Orthorhombic TaMo3Ru4Au4 from first principles

This crystal was built from TaRuAu (I4mm) by replacing 75% of the Ta by Mo in an ordered pattern.

Method
r2SCAN: meta-GGA DFT, gave the structure
HSE06: hybrid DFT, relaxed for itself
MACE-MPA-0: machine-learned potential, relaxed for itself

Computing times, on virtual CPUs of a shared AMD EPYC server
Method | k-points | One run
r2SCAN | 7×7×7 | 4.2 min on 1 CPU
r2SCAN+SOC | 7×7×7 | 3.2 min on 6 CPUs
HSE06 | 7×7×7 | 4.3 min on 16 CPUs
MACE-MPA-0 | n/a | under 1 s on 1 CPU
One run is the wall time to compute the 12-atom cell from scratch, at fixed geometry with those k-points, plus any analysis of its bands, orbitals and charges, which differs between methods.

A machine-learned potential finds that this structure, once disturbed, distorts and gains at least 29 meV per atom. HSE06 tends to make a metal's bands too wide and its moments too large, so a GGA is often nearer to measurement. The density of states is a broadened average over interpolated bands, and can be 20% or more from the value at the Fermi level itself.

Structure
The crystal is orthorhombic (Imm2). Its primitive cell in POSCAR format:
TaMo3Ru4Au4
1.0
-3.2894 -3.2894 0
1.6476 -4.9369 4.3966
-1.6476 4.9369 4.3966
Ru Mo Ta Au
4 3 1 4
Direct
0.5 0.8627 0.8627
0.7608 0.105 0.6266
0 0.3628 0.3628
0.2392 0.6266 0.105
0 0.9989 0.9989
0.2479 0.2481 0.7439
0.7521 0.7439 0.2481
0.5 0.5019 0.5019
0.2492 0.9323 0.4308
0.5 0.18 0.18
0.7508 0.4308 0.9323
0 0.6783 0.6783

Properties
Property | r2SCAN | HSE06 | MACE-MPA-0
Formation energy (eV/atom) | 0.128 | 0.132 | 0.139
Volume per atom (Å³) | 15.87 | 15.72 | 16.02
Density of states within 0.4 eV of E_F (states/eV per atom) | 0.67 | 0.46 | n/a

It has no band gap in r2SCAN, and the states at the Fermi level are mainly Ru d and Mo d. It has none in HSE06 either.

Stability
At 0 K, r2SCAN finds it unstable, with imaginary vibration at the zone centre (down to 75i cm⁻¹). In r2SCAN it is unstable against its elements.